Relaxed structures: YNi2Cu4

The outermost plane of Cu on both faces of a (101) film of YNi2Cu4 was replaced by Pd, Ag or Au. The film has 14 atoms in its cell. They relaxed, at the in-plane lattice that an earlier step gave it.

A (101) film of YNi2Cu4, about 8 Å thick (on the ordered crystal's own axes), relaxed in PBEsol:
14
Lattice="4.9873 0 0 -1.1448 4.8541 0 0 0 19.0982" pbc="T T F"
Cu 1.184 0.569 6.537
Cu 3.56 3.571 6.537
Ni 3.604 1.095 6.815
Y 1.165 3.026 7.642
Ni 4.777 0.167 8.599
Cu 2.282 0.598 8.832
Cu 3.784 2.496 8.832
Cu 0.795 1.775 10.266
Cu 2.297 3.673 10.266
Ni -0.198 4.104 10.499
Y 3.415 1.245 11.456
Ni 0.975 3.176 12.283
Cu 1.019 0.7 12.561
Cu 3.395 3.702 12.561

A (101) film of YNi2Cu4, about 8 Å thick (on the ordered crystal's own axes), with Pd for the outermost Cu, relaxed in PBEsol:
14
Lattice="4.9873 0 0 -1.1448 4.8541 0 0 0 19.0249" pbc="T T F"
Pd 1.28 0.652 6.397
Pd 3.502 3.458 6.397
Ni 3.718 1.005 6.72
Y 1.121 3.061 7.535
Ni 4.79 0.156 8.575
Cu 2.309 0.599 8.811
Cu 3.789 2.469 8.811
Cu 0.79 1.802 10.214
Cu 2.27 3.672 10.214
Ni -0.211 4.115 10.45
Y 3.458 1.21 11.49
Ni 0.862 3.266 12.305
Pd 1.078 0.813 12.628
Pd 3.299 3.619 12.628

A (101) film of YNi2Cu4, about 8 Å thick (on the ordered crystal's own axes), with Ag for the outermost Cu, relaxed in PBEsol:
14
Lattice="4.9873 0 0 -1.1448 4.8541 0 0 0 19.0249" pbc="T T F"
Ag 1.27 0.694 6.069
Ag 3.459 3.459 6.069
Ni 3.686 1.03 6.79
Y 1.114 3.066 7.648
Ni 4.753 0.186 8.617
Cu 2.269 0.625 8.776
Cu 3.755 2.502 8.776
Cu 0.825 1.769 10.249
Cu 2.31 3.645 10.249
Ni -0.173 4.085 10.408
Y 3.466 1.204 11.377
Ni 0.894 3.241 12.235
Ag 1.121 0.812 12.956
Ag 3.309 3.577 12.956

A (101) film of YNi2Cu4, about 8 Å thick (on the ordered crystal's own axes), with Au for the outermost Cu, relaxed in PBEsol:
14
Lattice="4.9873 0 0 -1.1448 4.8541 0 0 0 19.0249" pbc="T T F"
Au 1.306 0.671 6.208
Au 3.489 3.43 6.208
Ni 3.73 0.995 6.714
Y 1.106 3.072 7.616
Ni 4.749 0.188 8.621
Cu 2.288 0.623 8.797
Cu 3.762 2.484 8.797
Cu 0.818 1.787 10.228
Cu 2.291 3.648 10.228
Ni -0.17 4.083 10.404
Y 3.473 1.199 11.409
Ni 0.849 3.276 12.311
Au 1.09 0.841 12.817
Au 3.274 3.6 12.817
